Relaxed structures: ScOF

In ScOF, one O atom in 16 was replaced by N, P or S. All runs used one cell of 48 atoms, in which the atoms and the lattice relaxed.

ScOF (Pnma), relaxed in HSE06:
{"group": "Pnma", "cell": {"a": 7.249, "b": 3.417, "c": 5.402}, "sites": [["F", "4c", 0.113, 0.25, 0.6203], ["O", "4c", 0.1279, 0.25, 0.0966], ["Sc", "4c", 0.1603, 0.75, 0.8674]]}

ScOF (Pnma), relaxed in r2SCAN:
{"group": "Pnma", "cell": {"a": 7.249, "b": 3.413, "c": 5.396}, "sites": [["F", "4c", 0.1111, 0.25, 0.6189], ["O", "4c", 0.1282, 0.25, 0.0968], ["Sc", "4c", 0.1609, 0.75, 0.8666]]}

ScOF (Pnma), relaxed in r2SCAN+rVV10:
{"group": "Pnma", "cell": {"a": 7.227, "b": 3.402, "c": 5.377}, "sites": [["F", "4c", 0.1098, 0.25, 0.6177], ["O", "4c", 0.1285, 0.25, 0.0964], ["Sc", "4c", 0.1609, 0.75, 0.8655]]}

N substituting for O in ScOF (Pnma), 1 in 16, spin-polarized, relaxed in HSE06:
48
Lattice="0.0146 6.8589 5.3853 0.0146 -6.8589 5.3853 7.2789 0 -5.3655" pbc="T T T"
O 4.572 -0.848 -2.153
F 6.461 -2.56 -2.026
F 6.466 0.857 -2.035
Sc 6.116 -4.268 -0.694
Sc 6.136 -0.854 -0.7
Sc 6.136 2.569 -0.7
F 2.787 0.857 -0.615
O 6.333 -6.002 0.546
O 6.36 -2.569 0.541
O 6.4 0.857 0.533
O 6.36 4.284 0.541
F 4.466 -4.285 0.656
F 4.511 -0.844 0.666
Sc 1.09 0.857 0.729
F 4.511 2.558 0.666
Sc 4.812 -6.002 2.002
Sc 4.827 -2.58 1.994
Sc 4.884 0.857 2.028
Sc 4.827 4.294 1.994
F 0.8 -0.904 2.062
N 2.749 0.857 2.134
F 0.8 2.618 2.062
O 2.726 -2.594 2.173
O 2.726 4.309 2.173
O 4.586 -4.296 3.233
O 4.606 -0.887 3.24
O 4.606 2.602 3.24
Sc 2.484 -4.302 3.42
F 6.476 -2.585 3.359
Sc 2.493 -0.926 3.394
F 6.486 0.857 3.381
Sc 2.493 2.64 3.394
Sc 2.484 6.017 3.42
F 2.806 0.857 4.633
Sc 6.13 -0.876 4.691
F 2.831 -2.603 4.751
F 2.831 4.317 4.751
O 0.925 -4.285 4.869
O 0.957 -0.873 4.867
O 0.957 2.587 4.867
O 0.925 6 4.869
F 4.481 -0.859 6.041
Sc 1.174 -2.573 6.107
Sc 1.195 0.857 6.077
Sc 1.174 4.288 6.107
F 0.853 -0.85 7.438
F 0.853 2.565 7.438
O 2.736 0.857 7.556

N substituting for O in ScOF (Pnma), 1 in 16, spin-polarized, relaxed in PBEsol:
48
Lattice="0.0107 6.8215 5.3622 0.0107 -6.8215 5.3622 7.2483 0 -5.3477" pbc="T T T"
O 4.549 -0.844 -2.14
F 6.442 -2.547 -2.023
F 6.448 0.853 -2.034
Sc 6.081 -4.247 -0.69
Sc 6.096 -0.85 -0.696
Sc 6.096 2.555 -0.696
F 2.788 0.853 -0.605
O 6.312 -5.969 0.547
O 6.332 -2.555 0.539
O 6.366 0.853 0.528
O 6.332 4.26 0.539
F 4.438 -4.267 0.649
F 4.475 -0.844 0.658
Sc 1.099 0.853 0.735
F 4.475 2.549 0.658
Sc 4.797 -5.969 1.998
Sc 4.81 -2.565 1.988
Sc 4.864 0.853 2.015
Sc 4.81 4.271 1.988
F 0.786 -0.899 2.051
N 2.744 0.853 2.135
F 0.786 2.604 2.051
O 2.713 -2.584 2.152
O 2.713 4.289 2.152
O 4.56 -4.273 3.222
O 4.578 -0.881 3.226
O 4.578 2.587 3.226
F 6.452 -2.569 3.339
Sc 2.459 -4.279 3.399
Sc 2.465 -0.917 3.368
F 6.461 0.853 3.363
Sc 2.465 2.622 3.368
Sc 2.459 5.984 3.399
F 2.807 0.853 4.613
F 2.824 -2.586 4.728
Sc 6.092 -0.869 4.672
F 2.824 4.291 4.728
O 0.919 -4.262 4.843
O 0.946 -0.864 4.839
O 0.946 2.569 4.839
O 0.919 5.968 4.843
F 4.449 -0.849 6.011
Sc 1.191 0.853 6.044
Sc 1.175 -2.557 6.071
Sc 1.175 4.262 6.071
F 0.831 -0.844 7.405
F 0.831 2.549 7.405
O 2.718 0.853 7.518

N substituting for O in ScOF (Pnma), 1 in 16, spin-polarized, relaxed in r2SCAN:
48
Lattice="0.0131 6.8494 5.3766 0.0131 -6.8494 5.3766 7.2797 0 -5.3589" pbc="T T T"
O 4.573 -0.847 -2.149
F 6.474 -2.558 -2.033
F 6.48 0.856 -2.044
Sc 6.112 -4.264 -0.7
Sc 6.131 -0.853 -0.707
Sc 6.131 2.566 -0.707
F 2.802 0.856 -0.601
O 6.332 -5.993 0.544
O 6.358 -2.566 0.538
O 6.396 0.856 0.527
O 6.358 4.278 0.538
F 4.452 -4.281 0.646
F 4.497 -0.844 0.655
Sc 1.093 0.856 0.74
F 4.497 2.556 0.655
Sc 4.814 -5.993 1.994
Sc 4.829 -2.576 1.985
Sc 4.886 0.856 2.015
Sc 4.829 4.288 1.985
F 0.786 -0.901 2.066
N 2.751 0.856 2.133
F 0.786 2.614 2.066
O 2.722 -2.591 2.168
O 2.722 4.304 2.168
O 4.587 -4.29 3.228
O 4.605 -0.885 3.233
O 4.605 2.598 3.233
F 6.487 -2.579 3.343
Sc 2.478 -4.297 3.42
Sc 2.487 -0.923 3.392
F 6.498 0.856 3.366
Sc 2.487 2.635 3.392
Sc 2.478 6.009 3.42
F 2.821 0.856 4.635
Sc 6.125 -0.873 4.677
F 2.843 -2.599 4.751
F 2.843 4.312 4.751
O 0.927 -4.28 4.861
O 0.957 -0.871 4.857
O 0.957 2.583 4.857
O 0.927 5.992 4.861
F 4.466 -0.856 6.023
Sc 1.177 -2.569 6.101
Sc 1.197 0.856 6.072
Sc 1.177 4.281 6.101
F 0.836 -0.848 7.433
F 0.836 2.56 7.433
O 2.731 0.856 7.544

N substituting for O in ScOF (Pnma), 1 in 16, spin-polarized, relaxed in r2SCAN+rVV10:
48
Lattice="0.0125 6.8268 5.3571 0.0125 -6.8268 5.3571 7.261 0 -5.3403" pbc="T T T"
O 4.564 -0.845 -2.144
F 6.466 -2.55 -2.034
F 6.473 0.853 -2.046
Sc 6.097 -4.25 -0.704
Sc 6.114 -0.851 -0.711
Sc 6.114 2.557 -0.711
F 2.804 0.853 -0.59
O 6.312 -5.973 0.538
O 6.338 -2.557 0.534
O 6.376 0.853 0.522
O 6.338 4.264 0.534
F 4.431 -4.268 0.635
F 4.474 -0.841 0.644
F 4.474 2.548 0.644
Sc 1.092 0.853 0.746
Sc 4.8 -5.973 1.979
Sc 4.814 -2.567 1.97
Sc 4.874 0.853 2.001
Sc 4.814 4.274 1.97
F 0.775 -0.897 2.066
N 2.743 0.853 2.128
F 0.775 2.604 2.066
O 2.712 -2.585 2.16
O 2.712 4.292 2.16
O 4.576 -4.275 3.214
O 4.594 -0.882 3.218
O 4.594 2.589 3.218
F 6.479 -2.57 3.323
F 6.49 0.853 3.346
Sc 2.471 -4.282 3.414
Sc 2.48 -0.919 3.386
Sc 2.48 2.625 3.386
Sc 2.471 5.989 3.414
F 2.824 0.853 4.627
F 2.845 -2.589 4.741
Sc 6.11 -0.87 4.653
F 2.845 4.296 4.741
O 0.928 -4.265 4.846
O 0.956 -0.867 4.842
O 0.956 2.573 4.842
O 0.928 5.971 4.846
F 4.443 -0.852 5.992
Sc 1.173 -2.56 6.084
Sc 1.193 0.853 6.056
Sc 1.173 4.266 6.084
F 0.822 -0.844 7.413
F 0.822 2.551 7.413
O 2.721 0.853 7.519

P substituting for O in ScOF (Pnma), 1 in 16, spin-polarized, relaxed in HSE06:
48
Lattice="0.0546 6.9028 5.4432 0.0546 -6.9028 5.4432 7.384 0 -5.3703" pbc="T T T"
O 4.641 -0.844 -2.152
F 6.52 -2.567 -1.965
F 6.555 0.863 -1.986
F 2.73 0.863 -0.764
Sc 6.319 -0.857 -0.672
Sc 6.319 2.583 -0.672
Sc 6.159 -4.228 -0.64
Sc 0.881 0.863 0.453
O 6.318 -6.04 0.571
O 6.499 -2.577 0.615
O 6.649 0.863 0.585
O 6.499 4.303 0.615
F 4.534 -4.235 0.7
F 4.756 -0.808 0.717
F 4.756 2.533 0.717
P 2.8 0.863 1.901
Sc 4.894 -6.04 2.09
Sc 4.943 -2.596 2.07
Sc 5.245 0.863 2.121
Sc 4.943 4.322 2.07
F 0.757 -1.041 2.157
F 0.757 2.767 2.157
O 2.826 -2.619 2.255
O 2.826 4.345 2.255
O 4.695 -4.333 3.291
O 4.752 -0.904 3.333
O 4.752 2.63 3.333
Sc 2.562 -4.331 3.428
Sc 2.562 6.057 3.428
F 6.574 -2.61 3.478
Sc 2.594 -1.041 3.548
F 6.711 0.863 3.527
Sc 2.594 2.767 3.548
F 2.883 0.863 4.716
Sc 6.214 -0.95 4.804
O 0.892 -4.278 4.877
F 2.906 -2.723 4.872
F 2.906 4.449 4.872
O 0.892 6.004 4.877
O 1.038 -0.919 4.951
O 1.038 2.645 4.951
F 4.588 -0.942 6.144
Sc 1.32 0.863 6.131
Sc 1.216 -2.642 6.226
Sc 1.216 4.368 6.226
F 0.97 -0.86 7.513
F 0.97 2.585 7.513
O 2.868 0.863 7.604

P substituting for O in ScOF (Pnma), 1 in 16, spin-polarized, relaxed in PBEsol:
48
Lattice="0.0456 6.8486 5.4119 0.0456 -6.8486 5.4119 7.3678 0 -5.3515" pbc="T T T"
O 4.625 -0.844 -2.132
F 6.518 -2.553 -1.975
F 6.54 0.856 -1.998
Sc 6.286 -0.854 -0.679
F 2.743 0.856 -0.738
Sc 6.286 2.566 -0.679
Sc 6.132 -4.2 -0.637
Sc 0.882 0.856 0.477
O 6.293 -5.993 0.571
O 6.478 -2.56 0.608
O 6.625 0.856 0.564
O 6.478 4.272 0.608
F 4.504 -4.21 0.692
F 4.728 -0.804 0.701
F 4.728 2.517 0.701
P 2.831 0.856 1.856
Sc 4.874 -5.993 2.078
Sc 4.926 -2.575 2.056
F 0.755 -1.001 2.143
Sc 5.246 0.856 2.105
F 0.755 2.714 2.143
Sc 4.926 4.287 2.056
O 2.806 -2.6 2.221
O 2.806 4.312 2.221
O 4.671 -4.293 3.28
O 4.725 -0.893 3.31
O 4.725 2.605 3.31
Sc 2.533 -4.295 3.408
F 6.564 -2.584 3.437
Sc 2.533 6.007 3.408
Sc 2.56 -1.021 3.505
F 6.705 0.856 3.512
Sc 2.56 2.733 3.505
F 2.87 0.856 4.673
O 0.886 -4.243 4.846
F 2.9 -2.694 4.837
Sc 6.178 -0.936 4.775
F 2.9 4.407 4.837
O 0.886 5.955 4.846
O 1.021 -0.911 4.914
O 1.021 2.623 4.914
F 4.549 -0.926 6.104
Sc 1.309 0.856 6.086
Sc 1.216 -2.621 6.18
Sc 1.216 4.333 6.18
F 0.939 -0.849 7.472
F 0.939 2.561 7.472
O 2.841 0.856 7.561

P substituting for O in ScOF (Pnma), 1 in 16, spin-polarized, relaxed in r2SCAN:
48
Lattice="0.0515 6.8813 5.4273 0.0515 -6.8813 5.4273 7.3935 0 -5.3589" pbc="T T T"
O 4.648 -0.847 -2.142
F 6.549 -2.565 -1.982
F 6.57 0.86 -2.006
Sc 6.318 -0.858 -0.69
F 2.754 0.86 -0.736
Sc 6.318 2.578 -0.69
Sc 6.167 -4.221 -0.645
Sc 0.881 0.86 0.497
O 6.317 -6.021 0.568
O 6.502 -2.572 0.608
O 6.653 0.86 0.566
O 6.502 4.293 0.608
F 4.52 -4.228 0.689
F 4.751 -0.809 0.7
F 4.751 2.529 0.7
P 2.829 0.86 1.893
Sc 4.891 -6.021 2.077
Sc 4.946 -2.588 2.054
F 0.739 -1.003 2.142
Sc 5.264 0.86 2.104
F 0.739 2.723 2.142
Sc 4.946 4.308 2.054
O 2.813 -2.609 2.244
O 2.813 4.33 2.244
O 4.699 -4.314 3.285
O 4.757 -0.902 3.322
O 4.757 2.623 3.322
Sc 2.548 -4.318 3.431
F 6.6 -2.596 3.445
Sc 2.548 6.039 3.431
Sc 2.593 -1.032 3.542
F 6.734 0.86 3.511
Sc 2.593 2.752 3.542
F 2.899 0.86 4.713
Sc 6.218 -0.94 4.783
O 0.898 -4.268 4.864
F 2.922 -2.716 4.869
O 1.037 -0.918 4.932
O 1.037 2.638 4.932
F 2.922 4.436 4.869
O 0.898 5.988 4.864
F 4.571 -0.933 6.117
Sc 1.316 0.86 6.116
Sc 1.219 -2.634 6.212
Sc 1.219 4.355 6.212
F 0.946 -0.854 7.499
F 0.946 2.574 7.499
O 2.856 0.86 7.589

P substituting for O in ScOF (Pnma), 1 in 16, spin-polarized, relaxed in r2SCAN+rVV10:
48
Lattice="0.0498 6.8507 5.4043 0.0498 -6.8507 5.4043 7.3811 0 -5.3384" pbc="T T T"
O 4.641 -0.847 -2.135
F 6.549 -2.559 -1.99
F 6.563 0.856 -2.015
Sc 6.307 -0.856 -0.702
F 2.762 0.856 -0.72
Sc 6.307 2.568 -0.702
Sc 6.159 -4.205 -0.649
Sc 0.874 0.856 0.522
O 6.297 -5.994 0.56
O 6.488 -2.561 0.601
O 6.639 0.856 0.552
O 6.488 4.274 0.601
F 4.497 -4.21 0.676
F 4.735 -0.807 0.684
F 4.735 2.519 0.684
P 2.836 0.856 1.882
Sc 4.932 -2.574 2.034
Sc 4.932 4.287 2.034
Sc 4.874 -5.994 2.06
F 0.722 -0.977 2.134
Sc 5.261 0.856 2.085
F 0.722 2.69 2.134
O 2.799 -2.595 2.235
O 2.799 4.308 2.235
O 4.691 -4.291 3.27
O 4.749 -0.896 3.304
O 4.749 2.609 3.304
Sc 2.539 -4.298 3.427
F 6.599 -2.579 3.414
Sc 2.539 6.011 3.427
Sc 2.594 -1.019 3.537
F 6.735 0.856 3.488
Sc 2.594 2.732 3.537
F 2.909 0.856 4.708
O 0.898 -4.251 4.848
Sc 6.209 -0.933 4.755
O 0.898 5.963 4.848
F 2.926 -2.705 4.858
O 1.037 -0.914 4.912
O 1.037 2.627 4.912
F 2.926 4.418 4.858
F 4.547 -0.928 6.08
Sc 1.311 0.856 6.097
Sc 1.215 -2.625 6.194
Sc 1.215 4.337 6.194
F 0.929 -0.849 7.476
F 0.929 2.562 7.476
O 2.843 0.856 7.561

S substituting for O in ScOF (Pnma), 1 in 16, relaxed in PBEsol:
48
Lattice="0.0303 6.8311 5.428 0.0303 -6.8311 5.428 7.3403 0 -5.3875" pbc="T T T"
O 4.606 -0.845 -2.155
F 6.498 -2.549 -2.01
F 6.508 0.854 -2.026
F 2.728 0.854 -0.769
Sc 6.111 -4.207 -0.666
Sc 6.231 -0.855 -0.7
Sc 6.231 2.563 -0.7
O 6.298 -5.977 0.538
Sc 0.942 0.854 0.503
O 6.557 0.854 0.539
O 6.44 -2.558 0.577
O 6.44 4.266 0.577
F 4.488 -4.21 0.688
F 4.675 -0.823 0.691
F 4.675 2.53 0.691
Sc 4.888 -2.562 2.043
S 2.78 0.854 1.979
Sc 4.888 4.27 2.043
Sc 4.85 -5.977 2.053
F 0.761 -0.962 2.096
Sc 5.161 0.854 2.051
F 0.761 2.67 2.096
O 2.775 -2.571 2.233
O 2.775 4.278 2.233
O 4.636 -4.279 3.273
O 4.678 -0.877 3.297
O 4.678 2.585 3.297
Sc 2.511 -4.284 3.414
F 6.528 -2.574 3.418
Sc 2.511 5.991 3.414
Sc 2.53 -0.984 3.537
F 6.636 0.854 3.459
Sc 2.53 2.691 3.537
F 2.874 -2.669 4.85
Sc 6.142 -0.916 4.762
F 2.886 0.854 4.805
F 2.874 4.377 4.85
O 0.882 -4.243 4.859
O 0.99 -0.898 4.921
O 0.99 2.606 4.921
O 0.882 5.95 4.859
F 4.518 -0.913 6.116
Sc 1.281 0.854 6.118
Sc 1.193 -2.609 6.191
Sc 1.193 4.317 6.191
F 0.907 -0.85 7.483
F 0.907 2.558 7.483
O 2.805 0.854 7.583

S substituting for O in ScOF (Pnma), 1 in 16, relaxed in r2SCAN:
48
Lattice="0.0307 6.8628 5.4443 0.0307 -6.8628 5.4443 7.3695 0 -5.4033" pbc="T T T"
O 4.629 -0.849 -2.168
F 6.528 -2.562 -2.022
F 6.539 0.858 -2.039
F 2.74 0.858 -0.77
Sc 6.142 -4.227 -0.678
Sc 6.26 -0.86 -0.714
Sc 6.26 2.575 -0.714
O 6.32 -6.005 0.535
Sc 0.94 0.858 0.515
O 6.58 0.858 0.536
O 6.463 -2.571 0.572
O 6.463 4.287 0.572
F 4.503 -4.23 0.682
F 4.692 -0.828 0.684
F 4.692 2.544 0.684
Sc 4.865 -6.005 2.049
Sc 4.905 -2.573 2.037
S 2.782 0.858 2
Sc 5.177 0.858 2.046
Sc 4.905 4.289 2.037
F 0.751 -0.972 2.109
F 0.751 2.688 2.109
O 2.782 -2.582 2.246
O 2.782 4.298 2.246
O 4.66 -4.298 3.277
O 4.703 -0.884 3.304
O 4.703 2.6 3.304
Sc 2.525 -4.303 3.434
F 6.558 -2.585 3.422
Sc 2.525 6.019 3.434
F 6.663 0.858 3.457
Sc 2.547 -0.989 3.562
Sc 2.547 2.705 3.562
Sc 6.172 -0.92 4.766
F 2.902 0.858 4.834
O 0.891 -4.264 4.88
F 2.89 -2.682 4.872
O 1 -0.903 4.941
O 1 2.618 4.941
F 2.89 4.398 4.872
O 0.891 5.98 4.88
F 4.534 -0.918 6.126
Sc 1.282 0.858 6.147
Sc 1.194 -2.62 6.221
Sc 1.194 4.336 6.221
F 0.906 -0.854 7.514
F 0.906 2.569 7.514
O 2.813 0.858 7.609
